Crystal record: H6MnO3F3 (R3m)

H6MnO3F3 was built from H6VO3F3 (R3m) by replacing V by Mn.

Method
The geometry is from PBEsol (VASP, 520 eV cutoff) under symmetry constraints. Values from the machine-learned potential PET-OMat-S follow a separate relaxation.

Computing times, on virtual CPUs of a shared Intel Xeon server
Method | k-points | One run
PBEsol (VASP) | 7×7×7 | not given
r2SCAN (VASP) | 7×7×7 | not given
PET-OMat-S | n/a | under 1 s on 1 CPU
PBEsol+DMFT (w2dynamics) | 8×8×8 | 11 min on 8 CPUs
One run is the wall time to compute the 13-atom cell from scratch, at fixed geometry with those k-points, plus any analysis of its bands, orbitals and charges, which differs between methods. DMFT's k-points and times are for primitive cells, which can have fewer atoms, and one run covers its bands and all the iterations of its loop.

A machine-learned potential finds that this structure, once disturbed, distorts and gains at least 12 meV per atom. Relaxed with PBEsol (Quantum ESPRESSO) in place of PBEsol (VASP), this cell has proportions that differ by 2%, so its geometry is uncertain. The formation energy's elemental references include antiferromagnetic fcc Mn. Optical values are for the mean permittivity over polarisations, from direct transitions, broadened by 0.1 eV or more, and lack excitons, local fields and phonons. They have a k-mesh of their own (10×10×10), which can leave them a few per cent off. In tests on transparent crystals, the index at 589 nm was typically 11% too high in PBEsol and 6% too high in r2SCAN. Where d or f shells are partly filled, semilocal DFT can put their empty levels several eV too low, or make an insulator a metal, and the spectrum is then far off. In tests on known crystals, the index and extinction at 193 nm were typically 0.1 off, and at times 0.6. The spins were started parallel, and another order may lie lower.

Properties
Property | PBEsol | PET-OMat-S
Formation energy (eV/atom) | −1.534 | n/a
Spin moment per atom (μB) | 0.31 | n/a
Volume per atom (Å³) | 9.90 | 10.64
Reflectance at 589 nm (%) | 4.0 | n/a
Refractive index at 589 nm | 1.50 | n/a
Extinction coefficient at 193 nm | 0.26 | n/a

It has no band gap in PBEsol, and the states at the Fermi level are mainly Mn d. The hybrid HSE06 in the program VASP has no result, as it failed a test of convergence. Dynamical mean-field theory (PBEsol+DMFT in w2dynamics; U = 6.8 eV and J = 0.76 eV on Mn d; a static U of 12 eV on F p and 8 eV on O p) describes the paramagnet at 600 K. Such results depend on U and J, and a gap is typically 0.6 eV off. The paramagnet is an insulator, whose states are 67% Mn d just below the gap and 77% just above. It has a gap of about 1.2 eV and unscreened d moments of up to 3.9 μB.

Stability
At 0 K, PET-OMat-S finds it unstable, with imaginary vibration at the zone centre (down to 488i cm⁻¹).

Structure
data_H6MnO3F3
_symmetry_space_group_name_H-M 'R3m'
_symmetry_Int_Tables_number 160
_cell_length_a 6.833
_cell_length_b 6.833
_cell_length_c 9.551
_cell_angle_alpha 90
_cell_angle_beta 90
_cell_angle_gamma 120
loop_
_atom_site_label
_atom_site_fract_x
_atom_site_fract_y
_atom_site_fract_z
H1 0.0521 0.3469 0.1628
O1 0.1408 0.2817 0.1176
F1 0.5324 0.0649 0.223
Mn1 0 0 0.0073